Relaxed structures: ZrIn2Ga

In ZrIn2Ga, every In atom was replaced by Mg or Tl. Each began in the structure of ZrIn2Ga, and the atoms and the lattice relaxed within its symmetry.

ZrIn2Ga (I4/mmm), relaxed in PBEsol (Quantum ESPRESSO):
{"group": "I4/mmm", "cell": {"a": 4.076, "c": 9.659}, "sites": [["Ga", "2b", 0, 0, 0.5], ["In", "4d", 0, 0.5, 0.25], ["Zr", "2a", 0, 0, 0]]}

ZrIn2Ga (I4/mmm), relaxed in OFR2 (VASP):
{"group": "I4/mmm", "cell": {"a": 4.08, "c": 9.706}, "sites": [["Ga", "2b", 0, 0, 0.5], ["In", "4d", 0, 0.5, 0.25], ["Zr", "2a", 0, 0, 0]]}

ZrIn2Ga (I4/mmm), relaxed in HSE06 (our DFT code):
{"group": "I4/mmm", "cell": {"a": 4.108, "c": 9.766}, "sites": [["Ga", "2b", 0, 0, 0.5], ["In", "4d", 0, 0.5, 0.25], ["Zr", "2a", 0, 0, 0]]}

ZrIn2Ga (I4/mmm), relaxed in HISS+SOC (our DFT code):
{"group": "I4/mmm", "cell": {"a": 4.091, "c": 9.737}, "sites": [["Ga", "2b", 0, 0, 0.5], ["In", "4d", 0, 0.5, 0.25], ["Zr", "2a", 0, 0, 0]]}

ZrMg2Ga (I4/mmm), unstable to distortion according to a learned potential, relaxed in PBEsol (Quantum ESPRESSO):
{"group": "I4/mmm", "cell": {"a": 4.016, "c": 9.928}, "sites": [["Ga", "2b", 0, 0, 0.5], ["Mg", "4d", 0, 0.5, 0.25], ["Zr", "2a", 0, 0, 0]]}

ZrMg2Ga (I4/mmm), unstable to distortion according to a learned potential, relaxed in OFR2 (VASP):
{"group": "I4/mmm", "cell": {"a": 4.009, "c": 9.967}, "sites": [["Ga", "2b", 0, 0, 0.5], ["Mg", "4d", 0, 0.5, 0.25], ["Zr", "2a", 0, 0, 0]]}

ZrMg2Ga (I4/mmm), unstable to distortion according to a learned potential, relaxed in HSE06 (our DFT code):
{"group": "I4/mmm", "cell": {"a": 4.033, "c": 10.125}, "sites": [["Ga", "2b", 0, 0, 0.5], ["Mg", "4d", 0, 0.5, 0.25], ["Zr", "2a", 0, 0, 0]]}

ZrMg2Ga (I4/mmm), unstable to distortion according to a learned potential, relaxed in HISS+SOC (our DFT code):
{"group": "I4/mmm", "cell": {"a": 4.02, "c": 10.174}, "sites": [["Ga", "2b", 0, 0, 0.5], ["Mg", "4d", 0, 0.5, 0.25], ["Zr", "2a", 0, 0, 0]]}

ZrTl2Ga (I4/mmm), relaxed in OFR2 (VASP):
{"group": "I4/mmm", "cell": {"a": 4.149, "c": 9.952}, "sites": [["Ga", "2b", 0, 0, 0.5], ["Tl", "4d", 0, 0.5, 0.25], ["Zr", "2a", 0, 0, 0]]}

ZrTl2Ga (I4/mmm), relaxed in HSE06 (our DFT code):
{"group": "I4/mmm", "cell": {"a": 4.181, "c": 9.953}, "sites": [["Ga", "2b", 0, 0, 0.5], ["Tl", "4d", 0, 0.5, 0.25], ["Zr", "2a", 0, 0, 0]]}

ZrTl2Ga (I4/mmm), relaxed in HISS+SOC (our DFT code):
{"group": "I4/mmm", "cell": {"a": 4.153, "c": 9.88}, "sites": [["Ga", "2b", 0, 0, 0.5], ["Tl", "4d", 0, 0.5, 0.25], ["Zr", "2a", 0, 0, 0]]}

ZrMg2Ga (I4/mmm), held on the lattice of ZrIn2Ga, relaxed in r2SCAN (our DFT code):
{"group": "I4/mmm", "cell": {"a": 4.107, "c": 9.782}, "sites": [["Ga", "2b", 0, 0, 0.5], ["Mg", "4d", 0, 0.5, 0.25], ["Zr", "2a", 0, 0, 0]]}

ZrMg2Ga (I4/mmm), held on the lattice of ZrIn2Ga, relaxed in PBEsol (Quantum ESPRESSO):
{"group": "I4/mmm", "cell": {"a": 4.076, "c": 9.659}, "sites": [["Ga", "2b", 0, 0, 0.5], ["Mg", "4d", 0, 0.5, 0.25], ["Zr", "2a", 0, 0, 0]]}

ZrMg2Ga (I4/mmm), held on the lattice of ZrIn2Ga, relaxed in OFR2 (VASP):
{"group": "I4/mmm", "cell": {"a": 4.08, "c": 9.706}, "sites": [["Ga", "2b", 0, 0, 0.5], ["Mg", "4d", 0, 0.5, 0.25], ["Zr", "2a", 0, 0, 0]]}

ZrMg2Ga (I4/mmm), held on the lattice of ZrIn2Ga, relaxed in HSE06 (our DFT code):
{"group": "I4/mmm", "cell": {"a": 4.108, "c": 9.766}, "sites": [["Ga", "2b", 0, 0, 0.5], ["Mg", "4d", 0, 0.5, 0.25], ["Zr", "2a", 0, 0, 0]]}

ZrMg2Ga (I4/mmm), held on the lattice of ZrIn2Ga, relaxed in HISS+SOC (our DFT code):
{"group": "I4/mmm", "cell": {"a": 4.091, "c": 9.737}, "sites": [["Ga", "2b", 0, 0, 0.5], ["Mg", "4d", 0, 0.5, 0.25], ["Zr", "2a", 0, 0, 0]]}
